SrZrC4 (C2/m)

This crystal was derived from CaZrC4 (C2/m; itself made from GdC2 by substitution) by rearranging the Ca and Zr atoms into a pattern of space group P-1, then replacing Ca by Sr.

How was it computed?
Structure relaxed by PBEsol in a DFT program. Relaxed separately: the machine-learned potential SevenNet-0.

Computing times, on virtual CPUs of a shared Intel Xeon (Granite Rapids) server
Method | k-points | One run
PBEsol | 11×10×6 | 1.9 min on 1 CPU
SevenNet-0 | n/a | under 1 s on 1 CPU
One run is the wall time to compute the 6-atom cell from scratch, at fixed geometry with those k-points, plus any analysis of its bands, orbitals and charges, which differs between methods.

The density of states is a broadened average over interpolated bands, and can be 20% or more from the value at the Fermi level itself. The formation energy's elemental references include diamond-cubic C.

Where are the atoms?
The crystal is monoclinic (C2/m). Its primitive cell in JSON:
{"lattice_angstrom": [[1.598, -3.1819, 0.0029], [4.0617, 0.0475, -0.0467], [0.6231, -1.6736, 6.3316]], "species": ["C", "C", "C", "C", "Sr", "Zr"], "fractional": [[0.4249, 0.3972, 0.753], [0.3653, 0.9254, 0.3441], [0.6347, 0.0746, 0.6559], [0.5751, 0.6028, 0.247], [0.0, 0.0, 0.0], [0.0, 0.5, 0.5]]}

What is known of its stability?
At 0 K, SevenNet-0 finds no imaginary vibration in a supercell of 48 atoms.

What does the calculation predict?
Property | Method and value
Formation energy (eV/atom) | PBEsol gives 0.017, SevenNet-0 gives −0.052
Volume per atom (Å³) | PBEsol gives 13.71, SevenNet-0 gives 14.26
Bulk modulus (GPa) | SevenNet-0 gives 98
Density of states at E_F (states/eV per atom) | PBEsol gives 0.27

It has no band gap in PBEsol, and the states at the Fermi level are mainly Zr d and C p.